Relaxed structures: Y3Cu2In3

Films of Y3Cu2In3 with (10-10) faces were cut to different thicknesses. Each has the bulk's composition, and bare surfaces. Indices refer to the conventional cell of the ordered crystal (P-62m). The in-plane lattice was held at the bulk's, and all atoms relaxed.

Y3Cu2In3 (P-62m), relaxed in PBEsol:
{"group": "P-62m", "cell": {"a": 7.394, "c": 3.741}, "sites": [["Cu", "2d", "1/3", "2/3", 0.5], ["In", "3g", 0, 0.2418, 0.5], ["Y", "3f", 0, 0.5895, 0]]}

The (10-10) surface of Y3Cu2In3 (P-62m), 6.5 Å film, relaxed in r2SCAN:
8
Lattice="7.4596 0 0 0 3.803 0 0 0 18.3275" pbc="T T F"
Y 2.165 0 6.684
Cu 7.416 1.902 7.138
In 4.724 1.902 7.241
Y 6.699 0 9.164
In 1.988 1.902 9.164
In 4.724 1.902 11.087
Cu 7.416 1.902 11.189
Y 2.165 0 11.644

The (10-10) surface of Y3Cu2In3 (P-62m), 6.5 Å film, relaxed in PBEsol:
8
Lattice="7.3936 0 0 0 3.7408 0 0 0 18.3275" pbc="T T F"
Y 2.141 0 6.708
Cu 7.343 1.87 7.138
In 4.665 1.87 7.342
Y 6.684 0 9.164
In 1.986 1.87 9.164
In 4.665 1.87 10.985
Cu 7.343 1.87 11.189
Y 2.141 0 11.62

The (10-10) surface of Y3Cu2In3 (P-62m), 12.9 Å film, relaxed in r2SCAN:
16
Lattice="7.4596 0 0 0 3.803 0 0 0 24.7829" pbc="T T F"
Y 2.187 0 6.71
Cu 7.436 1.902 7.083
In 4.743 1.902 7.297
Y 6.752 0 9.14
In 1.918 1.902 9.227
In 4.619 1.902 10.704
Cu 7.447 1.902 11.302
Y 2.195 0 11.821
Y 5.925 0 12.962
Cu 3.718 1.902 13.481
In 0.889 1.902 14.079
Y 3.022 0 15.643
In 5.648 1.902 15.556
In 1.013 1.902 17.486
Cu 3.707 1.902 17.7
Y 5.917 0 18.073

The (10-10) surface of Y3Cu2In3 (P-62m), 12.9 Å film, relaxed in PBEsol:
16
Lattice="7.3936 0 0 0 3.7408 0 0 0 24.7829" pbc="T T F"
Y 2.152 0 6.747
Cu 7.361 1.87 7.124
In 4.679 1.87 7.38
Y 6.704 0 9.165
In 1.916 1.87 9.251
In 4.588 1.87 10.712
Cu 7.388 1.87 11.314
Y 2.182 0 11.828
Y 5.878 0 12.955
Cu 3.691 1.87 13.469
In 0.891 1.87 14.071
In 5.613 1.87 15.532
Y 3.007 0 15.618
In 0.982 1.87 17.403
Cu 3.664 1.87 17.659
Y 5.848 0 18.035

The (10-10) surface of Y3Cu2In3 (P-62m), 19.4 Å film, relaxed in r2SCAN:
24
Lattice="7.4596 0 0 0 3.803 0 0 0 31.2384" pbc="T T F"
Y 2.187 0 6.681
Cu 7.435 1.902 7.047
In 4.74 1.902 7.268
Y 6.769 0 9.115
In 1.935 1.902 9.21
In 4.634 1.902 10.691
Cu 7.45 1.902 11.288
Y 2.198 0 11.807
Y 5.922 0 12.956
Cu 3.724 1.902 13.464
In 0.889 1.902 14.036
Y 3.036 0 15.619
In 5.632 1.902 15.619
In 0.889 1.902 17.202
Cu 3.724 1.902 17.774
Y 5.922 0 18.283
Y 2.198 0 19.431
Cu 7.45 1.902 19.95
In 4.634 1.902 20.548
In 1.935 1.902 22.028
Y 6.769 0 22.123
In 4.74 1.902 23.97
Cu 7.435 1.902 24.191
Y 2.187 0 24.558

The (10-10) surface of Y3Cu2In3 (P-62m), 19.4 Å film, relaxed in PBEsol:
24
Lattice="7.3936 0 0 0 3.7408 0 0 0 31.2384" pbc="T T F"
Y 2.15 0 6.745
Cu 7.36 1.87 7.122
In 4.676 1.87 7.378
Y 6.715 0 9.169
In 1.928 1.87 9.259
In 4.596 1.87 10.725
Cu 7.387 1.87 11.331
Y 2.18 0 11.838
Y 5.874 0 12.974
Cu 3.694 1.87 13.482
In 0.886 1.87 14.059
Y 3.022 0 15.619
In 5.599 1.87 15.619
In 0.886 1.87 17.18
Cu 3.694 1.87 17.757
Y 5.874 0 18.264
Y 2.18 0 19.4
Cu 7.387 1.87 19.908
In 4.596 1.87 20.514
In 1.928 1.87 21.98
Y 6.715 0 22.07
In 4.676 1.87 23.86
Cu 7.36 1.87 24.117
Y 2.15 0 24.494
